Relaxed structures: GaAl2B3N6

One point defect at a time was put into GaAl2B3N6: Ga-on-B antisite (site 1 of 3); B vacancy (site 2 of 3); Al vacancy (4-fold site). The perfect cell has 36 atoms. Its lattice was held, and the atoms relaxed.

GaAl2B3N6 (Cm), relaxed in PBE+D3(BJ) (VASP):
{"group": "Cm", "cell": {"a": 10.989, "b": 2.707, "c": 8.512, "beta": 122.58}, "sites": [["Al", "2a", 0.1507, 0.5, 0.1836], ["Al", "2a", 0.3756, 0.5, 0.1588], ["B", "2a", 0.0758, 0, 0.8703], ["B", "2a", 0.1289, 0.5, 0.4775], ["B", "2a", 0.2868, 0, 0.7991], ["Ga", "2a", 0.3868, 0, 0.5366], ["N", "2a", 0.0236, 0.5, 0.7844], ["N", "2a", 0.0272, 0.5, 0.2728], ["N", "2a", 0.188, 0, 0.5817], ["N", "2a", 0.1889, 0, 0.0665], ["N", "2a", 0.3259, 0.5, 0.894], ["N", "2a", 0.3418, 0.5, 0.3748]]}

A neutral Ga-on-B antisite (site 1 of 3) in GaAl2B3N6 (Cm), 36-atom cell, relaxed in PBE+D3(BJ) (VASP):
36
Lattice="1.3961 4.0607 5.3144 -1.3961 4.0607 -5.3144 -7.168 4.0607 0.9411" pbc="T T T"
B -1.925 3.994 -3.763
N -2.658 5.195 -3.834
Ga -4.44 5.381 -3.808
N -5.384 6.768 -3.138
N -7.635 8.109 -2.78
Al -6.617 6.768 -1.38
Al -6.561 9.486 -1.374
N -1.133 2.707 -1.221
N -1.13 5.427 -1.229
B -1.773 4.058 -1.027
B -1.764 6.768 -0.903
N -3.307 4.064 -0.719
B -4.083 5.434 -0.695
N -3.319 6.768 -0.734
B -4.083 8.102 -0.695
N -5.538 5.423 -0.451
N -5.538 8.113 -0.451
Al -5.659 5.435 1.439
N -1.176 6.768 1.443
Al -5.659 8.101 1.439
Al -5.646 10.829 1.403
Ga -3.044 4.094 1.506
N -1.262 4.28 1.48
B -0.529 5.481 1.552
Ga -2.924 6.768 1.916
Ga -0.599 2.707 2.131
N -4.01 5.39 2.267
N -4.01 8.145 2.267
N -6.239 9.487 2.534
N -6.012 6.768 2.667
Al -5.165 8.11 3.941
N 0.266 4.048 4.085
B -0.377 5.417 4.287
N -1.911 5.411 4.595
B -2.673 6.768 4.639
N -4.112 6.768 4.865

A neutral B vacancy (site 2 of 3) in GaAl2B3N6 (Cm), 36-atom cell, spin-polarized, relaxed in PBE+D3(BJ) (VASP):
35
Lattice="1.3961 4.0607 5.3144 -1.3961 4.0607 -5.3144 -7.168 4.0607 0.9411" pbc="T T T"
B -1.947 4.054 -3.627
Ga -4.402 5.401 -3.628
N -2.584 5.414 -3.521
N -5.496 6.768 -3.137
N -7.665 8.114 -2.805
Al -6.567 9.479 -1.46
Al -6.618 6.768 -1.427
N -1.076 2.707 -1.176
N -0.84 5.109 -1.102
B -1.735 4.003 -0.972
N -3.261 4.064 -0.657
B -4.057 5.445 -0.677
B -4.057 8.09 -0.677
N -3.39 6.768 -0.612
N -5.534 5.405 -0.539
N -5.534 8.13 -0.539
Al -5.782 5.412 1.333
Ga -3.009 6.768 1.346
Al -5.782 8.123 1.333
Al -5.76 10.829 1.326
Ga -3.006 4.074 1.687
B -0.551 5.421 1.688
N -1.199 6.768 1.683
B -0.555 2.707 1.797
N -1.188 4.061 1.794
N -4.095 5.458 2.135
N -4.095 8.078 2.135
N -6.269 9.482 2.509
N -6.273 6.768 2.59
Al -5.171 8.117 3.854
N 0.556 4.366 4.212
B -0.339 5.471 4.342
B -2.628 6.768 4.622
N -1.865 5.411 4.657
N -4.099 6.768 4.778

A neutral Al vacancy (4-fold site) in GaAl2B3N6 (Cm), 36-atom cell, spin-polarized, relaxed in PBE+D3(BJ) (VASP):
35
Lattice="1.3961 4.0607 5.3144 -1.3961 4.0607 -5.3144 -7.168 4.0607 0.9411" pbc="T T T"
N -2.537 5.414 -3.671
B -1.873 4.076 -3.636
Ga -4.355 5.414 -3.525
N -5.441 6.81 -3.154
N -7.612 8.093 -2.578
Al -6.695 9.475 -1.514
Al -6.641 6.778 -1.381
N -1.122 2.701 -1.158
N -1.134 5.414 -1.152
B -1.772 4.061 -0.981
B -1.772 6.768 -0.981
N -5.5 5.414 -0.694
B -4.111 5.414 -0.682
B -4.067 8.142 -0.682
N -3.294 4.046 -0.645
N -3.294 6.782 -0.645
N -5.524 8.119 -0.485
Al -5.708 7.975 1.379
Al -5.708 10.975 1.379
Ga -2.991 4.076 1.509
Ga -2.991 6.753 1.509
N -1.15 4.056 1.597
B -0.509 5.414 1.59
N -1.15 6.772 1.597
B -0.477 2.692 1.678
N -4.045 8.079 2.161
N -3.954 5.414 2.365
N -6.236 9.475 2.44
N -6.216 6.796 2.737
Al -5.245 8.112 3.933
N 0.274 4.067 4.157
B -0.385 5.414 4.33
N -1.908 5.414 4.601
B -2.671 6.748 4.632
N -4.127 6.77 4.829
